Relaxed structures: Cu4In2Al2S6TeSe

Hydrostatic pressure was applied to Cu4In2Al2S6TeSe. The atoms and the lattice relaxed at each pressure.

Cu4In2Al2S6TeSe (P1), at 0.5 GPa, relaxed in HSE06 (VASP):
16
Lattice="2.766 -2.7461 5.5062 -2.8173 2.8084 5.5262 -5.5427 -5.5645 0.0103" pbc="T T T"
S -4.234 -3.967 1.253
S -1.489 -1.413 1.253
In -2.757 -5.391 2.642
Te 1.212 -1.436 4.136
S -6.941 -4.044 4.17
S -1.373 -4.036 4.167
Se -4.374 -1.347 4.164
Al -0.124 -5.405 5.468
Cu -2.799 -2.739 5.49
Al -5.729 -5.365 5.554
Cu -8.278 -2.806 5.617
S -4.242 -4.13 6.751
S -1.519 -1.206 6.754
Cu -2.946 -5.505 8.132
Cu -3.032 -0.04 8.059
In -0.077 -2.634 8.207

Cu4In2Al2S6TeSe (P1), at 0.5 GPa, relaxed in PBEsol (VASP):
16
Lattice="2.7335 -2.7153 5.4788 -2.7639 2.7812 5.4906 -5.4436 -5.4926 -0.002" pbc="T T T"
S -4.222 -3.92 1.237
S -1.397 -1.4 1.24
In -2.696 -5.31 2.614
S -6.808 -3.927 4.13
Te 1.199 -1.456 4.115
Se -4.287 -1.379 4.129
S -1.344 -3.937 4.153
Al -0.105 -5.343 5.435
Al -5.619 -5.28 5.514
Cu -2.735 -2.701 5.46
Cu -8.12 -2.77 5.575
S -4.093 -4.071 6.707
S -1.54 -1.196 6.708
Cu -2.984 -0.054 8.006
Cu -2.882 -5.434 8.071
In -0.047 -2.593 8.15

Cu4In2Al2S6TeSe (P1), at 0.5 GPa, relaxed in r2SCAN (VASP):
16
Lattice="2.7513 -2.7313 5.5036 -2.784 2.7975 5.5165 -5.4859 -5.5295 -0.001" pbc="T T T"
S -4.226 -3.941 1.24
S -1.437 -1.416 1.243
In -2.716 -5.347 2.624
Te 1.208 -1.445 4.131
S -6.859 -3.985 4.156
S -1.356 -3.986 4.173
Se -4.326 -1.361 4.151
Al -0.111 -5.375 5.459
Al -5.662 -5.322 5.538
Cu -2.757 -2.712 5.49
Cu -8.183 -2.787 5.597
S -4.153 -4.107 6.735
S -1.528 -1.194 6.741
Cu -3.004 -0.046 8.049
Cu -2.905 -5.473 8.113
In -0.052 -2.613 8.187

Cu4In2Al2S6TeSe (P1), at 1 GPa, relaxed in HSE06 (VASP):
16
Lattice="2.7594 -2.7402 5.4951 -2.8104 2.8018 5.5147 -5.5294 -5.552 0.0104" pbc="T T T"
S -4.227 -3.957 1.251
S -1.484 -1.409 1.251
In -2.751 -5.379 2.637
Te 1.21 -1.436 4.128
S -6.924 -4.033 4.161
S -1.371 -4.025 4.159
Se -4.363 -1.347 4.155
Al -5.714 -5.353 5.542
Al -0.124 -5.394 5.457
Cu -2.792 -2.732 5.479
Cu -8.257 -2.801 5.609
S -4.229 -4.12 6.737
S -1.517 -1.204 6.74
Cu -3.026 -0.042 8.042
Cu -2.94 -5.492 8.116
In -0.076 -2.628 8.19

Cu4In2Al2S6TeSe (P1), at 1 GPa, relaxed in PBEsol (VASP):
16
Lattice="2.727 -2.7099 5.4675 -2.7579 2.7754 5.4794 -5.4314 -5.4814 -0.0016" pbc="T T T"
S -4.214 -3.911 1.235
S -1.393 -1.397 1.238
In -2.69 -5.299 2.608
S -6.793 -3.918 4.122
S -1.342 -3.928 4.145
Te 1.195 -1.456 4.106
Se -4.278 -1.377 4.12
Al -0.104 -5.332 5.424
Cu -2.73 -2.694 5.449
Al -5.606 -5.269 5.503
Cu -8.101 -2.765 5.566
S -4.083 -4.063 6.694
S -1.537 -1.193 6.694
Cu -2.98 -0.056 7.989
Cu -2.876 -5.423 8.055
In -0.047 -2.587 8.133

Cu4In2Al2S6TeSe (P1), at 1 GPa, relaxed in r2SCAN (VASP):
16
Lattice="2.7451 -2.7254 5.4924 -2.7774 2.7916 5.5052 -5.4731 -5.5177 -0.0012" pbc="T T T"
S -4.219 -3.932 1.238
S -1.432 -1.413 1.24
In -2.709 -5.335 2.618
S -6.843 -3.975 4.147
Se -4.316 -1.36 4.142
Te 1.206 -1.443 4.123
S -1.353 -3.976 4.165
Al -0.111 -5.364 5.447
Al -5.648 -5.31 5.526
Cu -2.75 -2.705 5.479
Cu -8.163 -2.781 5.588
S -4.141 -4.098 6.72
S -1.525 -1.191 6.727
Cu -2.998 -0.047 8.032
Cu -2.898 -5.461 8.096
In -0.051 -2.607 8.17

Cu4In2Al2S6TeSe (P1), at 1.5 GPa, relaxed in HSE06 (VASP):
16
Lattice="2.7492 -2.7305 5.4779 -2.7995 2.7916 5.4971 -5.5081 -5.5317 0.0104" pbc="T T T"
S -4.215 -3.942 1.248
S -1.475 -1.404 1.247
In -2.741 -5.359 2.629
S -6.896 -4.013 4.147
S -1.366 -4.007 4.145
Te 1.205 -1.436 4.116
Se -4.347 -1.345 4.142
Al -0.123 -5.374 5.44
Al -5.691 -5.333 5.524
Cu -2.78 -2.722 5.461
Cu -8.224 -2.794 5.596
S -4.208 -4.104 6.715
S -1.513 -1.201 6.717
Cu -3.016 -0.045 8.014
Cu -2.928 -5.471 8.09
In -0.075 -2.618 8.164

Cu4In2Al2S6TeSe (P1), at 1.5 GPa, relaxed in PBEsol (VASP):
16
Lattice="2.7208 -2.7047 5.4566 -2.7519 2.7697 5.4685 -5.4194 -5.4706 -0.0012" pbc="T T T"
S -4.206 -3.903 1.232
S -1.388 -1.394 1.235
In -2.685 -5.288 2.603
S -6.777 -3.909 4.113
S -1.341 -3.92 4.139
Te 1.192 -1.455 4.097
Se -4.268 -1.376 4.112
Al -0.104 -5.322 5.413
Cu -2.724 -2.688 5.438
Al -5.593 -5.259 5.493
Cu -8.082 -2.761 5.556
S -4.072 -4.054 6.681
S -1.534 -1.191 6.681
Cu -2.87 -5.413 8.039
Cu -2.976 -0.058 7.973
In -0.046 -2.582 8.117

Cu4In2Al2S6TeSe (P1), at 1.5 GPa, relaxed in r2SCAN (VASP):
16
Lattice="2.7389 -2.7197 5.4816 -2.771 2.786 5.4944 -5.4607 -5.5063 -0.0013" pbc="T T T"
S -4.211 -3.923 1.236
S -1.427 -1.41 1.238
In -2.703 -5.324 2.612
S -6.828 -3.965 4.138
Se -4.306 -1.359 4.134
Te 1.203 -1.442 4.115
S -1.35 -3.966 4.158
Al -0.11 -5.353 5.436
Al -5.635 -5.299 5.515
Cu -2.744 -2.699 5.468
Cu -8.144 -2.776 5.579
S -4.13 -4.089 6.706
S -1.523 -1.189 6.714
Cu -2.992 -0.049 8.016
Cu -2.893 -5.45 8.08
In -0.051 -2.601 8.154

Cu4In2Al2S6TeSe (P1), at 2 GPa, relaxed in HSE06 (VASP):
16
Lattice="2.7419 -2.724 5.466 -2.7923 2.7848 5.4851 -5.4936 -5.5183 0.0105" pbc="T T T"
S -4.206 -3.931 1.246
S -1.468 -1.4 1.244
In -2.733 -5.345 2.623
S -6.878 -4.001 4.138
S -1.363 -3.995 4.138
Te 1.202 -1.435 4.105
Se -4.336 -1.345 4.132
Al -0.122 -5.361 5.428
Cu -2.774 -2.713 5.45
Al -5.675 -5.32 5.512
Cu -8.201 -2.786 5.587
S -4.194 -4.094 6.699
S -1.511 -1.198 6.702
Cu -3.01 -0.048 7.996
Cu -2.923 -5.46 8.072
In -0.074 -2.611 8.147

Cu4In2Al2S6TeSe (P1), at 2 GPa, relaxed in PBEsol (VASP):
16
Lattice="2.7146 -2.6996 5.446 -2.7463 2.7642 5.458 -5.4078 -5.4601 -0.0008" pbc="T T T"
S -4.198 -3.895 1.23
S -1.384 -1.391 1.232
In -2.679 -5.278 2.598
S -6.762 -3.901 4.105
S -1.339 -3.912 4.132
Te 1.189 -1.454 4.089
Se -4.259 -1.375 4.104
Al -0.103 -5.312 5.403
Cu -2.719 -2.682 5.428
Al -5.581 -5.248 5.482
Cu -8.064 -2.756 5.547
S -4.062 -4.046 6.668
S -1.532 -1.189 6.667
Cu -2.865 -5.402 8.024
Cu -2.972 -0.061 7.958
In -0.046 -2.577 8.101

Cu4In2Al2S6TeSe (P1), at 2 GPa, relaxed in r2SCAN (VASP):
16
Lattice="2.7329 -2.7143 5.4711 -2.7649 2.7804 5.4838 -5.4486 -5.4953 -0.0014" pbc="T T T"
S -4.204 -3.915 1.234
S -1.423 -1.407 1.235
In -2.697 -5.313 2.607
S -6.812 -3.955 4.13
Se -4.297 -1.358 4.125
Te 1.201 -1.441 4.107
S -1.348 -3.957 4.15
Al -0.11 -5.343 5.425
Al -5.622 -5.288 5.504
Cu -2.738 -2.693 5.457
Cu -8.124 -2.771 5.571
S -4.118 -4.08 6.693
S -1.52 -1.187 6.7
Cu -2.986 -0.05 8.001
Cu -2.887 -5.439 8.064
In -0.051 -2.596 8.138
